Relaxed structures: WMo3Se3S3Te2

Biaxial strain was applied to WMo3Se3S3Te2 in the (001) plane. Positive strain is tensile. Indices refer to the conventional cell of the ordered crystal (Pm). The atoms and the rest of the lattice relaxed, so that the only stress is the imposed one.

WMo3Se3S3Te2 (Pm), +1.5% biaxial strain in the (001) plane, relaxed in PBE+D3(BJ) (VASP):
{"group": "Pm", "cell": {"a": 5.735, "b": 3.332, "c": 12.834, "beta": 90.56}, "sites": [["Mo", "1a", 0.3552, 0, 0.7504], ["Mo", "1a", 0.6497, 0, 0.2469], ["Mo", "1b", 0.8546, 0.5, 0.75], ["S", "1a", 0.6847, 0, 0.635], ["S", "1b", 0.1896, 0.5, 0.8651], ["S", "1b", 0.81, 0.5, 0.1322], ["Se", "1a", 0.3159, 0, 0.3744], ["Se", "1a", 0.6934, 0, 0.8824], ["Se", "1b", 0.1874, 0.5, 0.6185], ["Te", "1a", 0.3087, 0, 0.0988], ["Te", "1b", 0.8112, 0.5, 0.3986], ["W", "1b", 0.1397, 0.5, 0.2476]]}

WMo3Se3S3Te2 (Pm), +3% biaxial strain in the (001) plane, relaxed in PBE+D3(BJ) (VASP):
{"group": "Pm", "cell": {"a": 5.82, "b": 3.381, "c": 12.757, "beta": 90.58}, "sites": [["Mo", "1a", 0.356, 0, 0.7503], ["Mo", "1a", 0.6495, 0, 0.247], ["Mo", "1b", 0.8554, 0.5, 0.7501], ["S", "1a", 0.6855, 0, 0.6355], ["S", "1b", 0.1905, 0.5, 0.8646], ["S", "1b", 0.8094, 0.5, 0.1328], ["Se", "1a", 0.315, 0, 0.3735], ["Se", "1a", 0.6941, 0, 0.8821], ["Se", "1b", 0.1881, 0.5, 0.6188], ["Te", "1a", 0.3077, 0, 0.0995], ["Te", "1b", 0.8104, 0.5, 0.3981], ["W", "1b", 0.1384, 0.5, 0.2475]]}

WMo3Se3S3Te2 (Pm), +4.5% biaxial strain in the (001) plane, relaxed in PBE+D3(BJ) (VASP):
{"group": "Pm", "cell": {"a": 5.904, "b": 3.43, "c": 12.681, "beta": 90.62}, "sites": [["Mo", "1a", 0.3568, 0, 0.7503], ["Mo", "1a", 0.6493, 0, 0.247], ["Mo", "1b", 0.8562, 0.5, 0.7503], ["S", "1a", 0.6863, 0, 0.6361], ["S", "1b", 0.1915, 0.5, 0.8642], ["S", "1b", 0.8088, 0.5, 0.1334], ["Se", "1a", 0.3141, 0, 0.3725], ["Se", "1a", 0.695, 0, 0.8819], ["Se", "1b", 0.1887, 0.5, 0.6192], ["Te", "1a", 0.3065, 0, 0.1001], ["Te", "1b", 0.8097, 0.5, 0.3976], ["W", "1b", 0.137, 0.5, 0.2474]]}

WMo3Se3S3Te2 (Pm), +4.5% biaxial strain in the (001) plane, other dimensions held, relaxed in PBE+D3(BJ) (VASP):
{"group": "Pm", "cell": {"a": 5.904, "b": 3.43, "c": 12.913, "beta": 90.57}, "sites": [["Mo", "1a", 0.3577, 0, 0.7502], ["Mo", "1a", 0.6482, 0, 0.2473], ["Mo", "1b", 0.8573, 0.5, 0.7502], ["S", "1a", 0.6876, 0, 0.6378], ["S", "1b", 0.1925, 0.5, 0.8623], ["S", "1b", 0.8078, 0.5, 0.1357], ["Se", "1a", 0.3126, 0, 0.3705], ["Se", "1a", 0.6954, 0, 0.8796], ["Se", "1b", 0.1897, 0.5, 0.6211], ["Te", "1a", 0.3061, 0, 0.1023], ["Te", "1b", 0.8089, 0.5, 0.3955], ["W", "1b", 0.1361, 0.5, 0.2475]]}
